Monoclinic AgCuBi from first principles

AgCuBi was modelled from AgZnBi (C2/m) by replacing Zn by Cu.

The geometry is from r2SCAN (our DFT code, 500 eV cutoff) under symmetry constraints. Values from the hybrid HSE06 (our DFT code) and PBEsol (our DFT code) follow a separate relaxation.

Computing times, on virtual CPUs of a shared AMD EPYC server
Method | k-points | One run
r2SCAN (our DFT code) | 9×9×5 | 86 s on 1 CPU
PBEsol (our DFT code) | 9×9×5 | 56 s on 1 CPU
r2SCAN+SOC (our DFT code) | 9×9×5 | 2.4 min on 2 CPUs
HSE06 (our DFT code) | 7×7×4 | 1.7 min on 4 CPUs
HSE06 (VASP) | 8×8×4 | not given
One run is the wall time to compute the 6-atom cell from scratch, at fixed geometry with those k-points, plus any analysis of its bands, orbitals and charges, which differs between methods. HSE06 (VASP) takes its exact exchange from every second k-point along each axis.

A machine-learned potential finds that this structure, once disturbed, distorts and gains at least 5 meV per atom. The relaxed crystal lies within 0.1 Å of the higher symmetry R-3m. In a test of crystals so near a higher symmetry, about one in twenty had stopped over 1 meV per atom short of its minimum. HSE06 tends to make a metal's bands too wide and its moments too large, so a GGA is often nearer to measurement. The density of states is a broadened average over interpolated bands, and can be 20% or more from the value at the Fermi level itself.

Property | Method and value
Formation energy (eV/atom) | r2SCAN gives 0.159, HSE06 gives 0.101, PBEsol gives 0.129
Volume per atom (Å³) | r2SCAN gives 21.75, HSE06 gives 21.28, PBEsol gives 20.22
Bulk modulus (GPa) | PBEsol gives 63
Density of states at E_F (states/eV per atom) | r2SCAN gives 0.36, HSE06 gives 0.34, PBEsol gives 0.41
Shear modulus (GPa) | PBEsol gives 18
Debye temperature from elasticity (K) | PBEsol gives 160
Highest phonon at Γ (cm⁻¹) | r2SCAN gives 183, HSE06 gives 168, PBEsol gives 183

It has no band gap in r2SCAN, and the states at the Fermi level are mainly Bi p. It has none in HSE06 either. N12 in the program VASP has no result, as it relaxes the crystal to another structure. The machine-learned potential MACE-MPA-0 has no result, as it relaxes the crystal to another structure.

At 0 K, r2SCAN finds no imaginary vibration at the zone centre. In r2SCAN it is unstable against its elements.

data_AgCuBi
_symmetry_space_group_name_H-M 'C2/m'
_symmetry_Int_Tables_number 12
_cell_length_a 7.618
_cell_length_b 4.411
_cell_length_c 8.161
_cell_angle_alpha 90
_cell_angle_beta 107.86
_cell_angle_gamma 90
loop_
_atom_site_label
_atom_site_fract_x
_atom_site_fract_y
_atom_site_fract_z
Cu1 0.4465 0 0.3346
Ag1 0.1396 0 0.4163
Bi1 0.7323 0 0.1898